Relaxed structures: KInTe2

In KInTe2, one In atom in 8 was replaced by Cd or Pb. All runs used one cell of 32 atoms, in which the atoms and the lattice relaxed.

Cd substituting for In in KInTe2 (I4/mcm), 1 in 8, relaxed in PBEsol (VASP):
{"group": "I-4m2", "cell": {"a": 12.015, "c": 14.688}, "sites": [["Cd", "2c", 0, 0.5, 0.25], ["In", "2a", 0, 0, 0], ["In", "2b", 0, 0, 0.5], ["In", "2d", 0, 0.5, 0.75], ["In", "4e", 0, 0, 0.248], ["In", "4f", 0, 0.5, 0.5004], ["K", "8g", 0.2496, 0.2496, 0.5], ["K", "8h", 0.2461, 0.2539, 0.25], ["Te", "8i", 0, 0.1778, 0.6261], ["Te", "8i", 0, 0.1795, 0.1238], ["Te", "8i", 0, 0.3207, 0.8741], ["Te", "8i", 0, 0.3209, 0.3778]]}

Pb substituting for In in KInTe2 (I4/mcm), 1 in 8, spin-polarized, relaxed in PBEsol (VASP):
{"group": "I-4m2", "cell": {"a": 12.113, "c": 14.601}, "sites": [["In", "2a", 0, 0, 0], ["In", "2b", 0, 0, 0.5], ["In", "2d", 0, 0.5, 0.75], ["In", "4e", 0, 0, 0.251], ["In", "4f", 0, 0.5, 0.5023], ["K", "8g", 0.2478, 0.2478, 0], ["K", "8h", 0.2499, 0.2501, 0.25], ["Pb", "2c", 0, 0.5, 0.25], ["Te", "8i", 0, 0.1786, 0.1254], ["Te", "8i", 0, 0.1791, 0.6235], ["Te", "8i", 0, 0.3137, 0.3855], ["Te", "8i", 0, 0.3207, 0.8739]]}
